Relaxed structures: HfTiSi4

Biaxial strain was applied to HfTiSi4 in the (010) plane. Positive strain is tensile. Indices refer to the conventional cell of the ordered crystal (Amm2). The atoms and the rest of the lattice relaxed, so that the only stress is the imposed one.

HfTiSi4 (Amm2), -1.2% biaxial strain in the (010) plane, relaxed in PBE (VASP):
{"group": "Amm2", "cell": {"a": 3.573, "b": 3.643, "c": 13.96}, "sites": [["Hf", "2a", 0, 0, 0.1054], ["Si", "2a", 0, 0, 0.4351], ["Si", "2a", 0, 0, 0.7556], ["Si", "2b", 0.5, 0, 0.2565], ["Si", "2b", 0.5, 0, 0.5497], ["Ti", "2b", 0.5, 0, 0.8977]]}

HfTiSi4 (Amm2), -2.4% biaxial strain in the (010) plane, relaxed in PBE (VASP):
{"group": "Amm2", "cell": {"a": 3.53, "b": 3.677, "c": 13.791}, "sites": [["Hf", "2a", 0, 0, 0.1047], ["Si", "2a", 0, 0, 0.434], ["Si", "2a", 0, 0, 0.7551], ["Si", "2b", 0.5, 0, 0.2572], ["Si", "2b", 0.5, 0, 0.5508], ["Ti", "2b", 0.5, 0, 0.8983]]}

HfTiSi4 (Amm2), -3.6% biaxial strain in the (010) plane, relaxed in PBE (VASP):
{"group": "Amm2", "cell": {"a": 3.486, "b": 3.714, "c": 13.621}, "sites": [["Hf", "2a", 0, 0, 0.1038], ["Si", "2a", 0, 0, 0.4329], ["Si", "2a", 0, 0, 0.7546], ["Si", "2b", 0.5, 0, 0.2579], ["Si", "2b", 0.5, 0, 0.552], ["Ti", "2b", 0.5, 0, 0.8989]]}

HfTiSi4 (Amm2), -3.6% biaxial strain in the (010) plane, other dimensions held, relaxed in PBE (VASP):
{"group": "Amm2", "cell": {"a": 3.486, "b": 3.612, "c": 13.621}, "sites": [["Hf", "2a", 0, 0, 0.1044], ["Si", "2a", 0, 0, 0.4331], ["Si", "2a", 0, 0, 0.7553], ["Si", "2b", 0.5, 0, 0.2573], ["Si", "2b", 0.5, 0, 0.5509], ["Ti", "2b", 0.5, 0, 0.899]]}
